Trigonal HfTiOS from first principles

This crystal was modelled from HfTiCS (P-3m1) by replacing C by O.

Our DFT code relaxed the cell in r2SCAN, with our DFT code's soft PAW datasets, plane waves to 500 eV, Gaussian smearing of 0.1 eV. That geometry also served for the hybrid HSE06 (our DFT code). A copy was also relaxed with PBEsol (our DFT code).

Computing times, on virtual CPUs of a shared AMD EPYC server
Method | k-points | One run
r2SCAN (our DFT code) | 13×13×3 | 40 s on 1 CPU
PBEsol (our DFT code) | 13×13×3 | 35 s on 1 CPU
MVS (VASP) | 13×13×3 | not given
r2SCAN+SOC (our DFT code) | 13×13×3 | 73 s on 2 CPUs
HSE06 (our DFT code) | 11×11×3 | 67 s on 6 CPUs
HISS (our DFT code) | 11×11×3 | 50 s on 6 CPUs
RPA@r2SCAN (VASP) | n/a | not given
PBEsol+DMFT (w2dynamics) | 14×14×4 | not given
One run is the wall time to compute the 8-atom cell from scratch, at fixed geometry with those k-points, plus any analysis of its bands, orbitals and charges, which differs between methods. The RPA's time for a cell covers about twenty starts of its program, on the primitive cell and several k-meshes, which count as one run. DMFT's k-points and times are for primitive cells, which can have fewer atoms, and one run covers its bands and all the iterations of its loop.

The formation energy's elemental references include the S8 molecule. HSE06 tends to make a metal's bands too wide and its moments too large, so a GGA is often nearer to measurement. The density of states is a broadened average over interpolated bands, and can be 20% or more from the value at the Fermi level itself.

data_HfTiOS
_symmetry_space_group_name_H-M 'P-3m1'
_symmetry_Int_Tables_number 164
_cell_length_a 3.2
_cell_length_b 3.2
_cell_length_c 11.966
_cell_angle_alpha 90
_cell_angle_beta 90
_cell_angle_gamma 120
loop_
_atom_site_label
_atom_site_fract_x
_atom_site_fract_y
_atom_site_fract_z
O1 0 0 0
O2 0 0 0.5
S1 0.6667 0.3333 0.2705
Ti1 0.3333 0.6667 0.4127
Hf1 0.3333 0.6667 0.1225

At 0 K, PBEsol finds an imaginary vibration in a supercell of 400 atoms, which may only come from too few k-points, though PBEsol in the program VASP finds no imaginary vibration at the zone centre. The RPA's numerical error is about 5 meV per atom in a crystal with a clear gap and 15 in one without, or at times three times that, so it doesn't resolve smaller differences. In RPA@r2SCAN (VASP), at the r2SCAN geometry, this crystal's formation energy from the elements is −1.869 eV/atom.

Formation energy (eV/atom): r2SCAN gives −1.891, PBEsol gives −1.883
Volume per atom (Å³): r2SCAN gives 13.26, PBEsol gives 12.91
Bulk modulus (GPa): PBEsol gives 181
Density of states at E_F (states/eV per atom): r2SCAN gives 0.56, HSE06 gives 0.47, PBEsol gives 0.58
Shear modulus (GPa): PBEsol gives 81
Debye temperature from elasticity (K): PBEsol gives 429

It has no band gap in r2SCAN, and the states at the Fermi level are mainly Ti d and Hf d. It has none in HSE06 or HISS either. Dynamical mean-field theory (PBEsol+DMFT in w2dynamics; U = 4.6 eV and J = 0.57 eV on Ti d; a static U of 8 eV on O p and 3 eV on S p) describes the paramagnet at 600 K. Such results depend on U and J, and some true Mott insulators stay metals. The paramagnet is a Fermi liquid. It has a mass enhancement of 1.3 and no large unscreened d moment.